Computed properties of Bi2RuAlO6 (C2/m)

Bi2RuAlO6 was modelled from Bi2FeAlO6 (C2/m; itself made from BiFeO3 by substitution) by replacing Fe by Ru.

How was it computed?
The geometry is from PBEsol (VASP, 520 eV cutoff) under symmetry constraints. Single-point runs followed with SCAN (VASP) and all-electron LDA (FLEUR). Values from the machine-learned potential MACE-MPA-0 follow a separate relaxation.

Computing times, on virtual CPUs of a shared server
Method | k-points | One run
PBEsol (VASP) | 8×8×4 | not given
LDA (FLEUR) | 8×8×4 | 19 min on 8 CPUs
SCAN (VASP) | 8×8×4 | not given
HSE06 (VASP) | 4×4×2 | not given
MACE-MPA-0 | n/a | under 1 s on 1 CPU
One run is the wall time to compute the 10-atom cell from scratch, at fixed geometry with those k-points, plus any analysis of its bands, orbitals and charges, which differs between methods.

A machine-learned potential finds that this structure, once disturbed, distorts and gains at least 89 meV per atom. The density of states is a broadened average over interpolated bands, and can be 20% or more from the value at the Fermi level itself. The spins were started parallel, and another order may lie lower.

Where are the atoms?
The crystal is monoclinic, C2/m (No. 12), with a = 5.660 Å, b = 5.378 Å, c = 7.666 Å, β = 93.0°. Its sites are O 4i (0.459, 0, 0.259), 4e (1/4, 1/4, 0), 4f (1/4, 1/4, 1/2); Al 2d (0, 1/2, 1/2); Ru 2b (0, 1/2, 0); Bi 4i (0.062, 0, 0.256).

What is known of its stability?
At 0 K, MACE-MPA-0 finds it unstable, with imaginary vibration at the zone centre (down to 166i cm⁻¹).

What does the calculation predict?
Formation energy (eV/atom): PBEsol gives −1.498
Spin moment per atom (μB): PBEsol gives 0.07, SCAN gives 0.00, LDA gives 0.00
Volume per atom (Å³): PBEsol gives 11.65, MACE-MPA-0 gives 12.22
Density of states at E_F (states/eV per atom): PBEsol gives 0.34, SCAN gives 0.40, LDA gives 0.42

It has no band gap in PBEsol, and the states at the Fermi level are mainly Ru d and O p.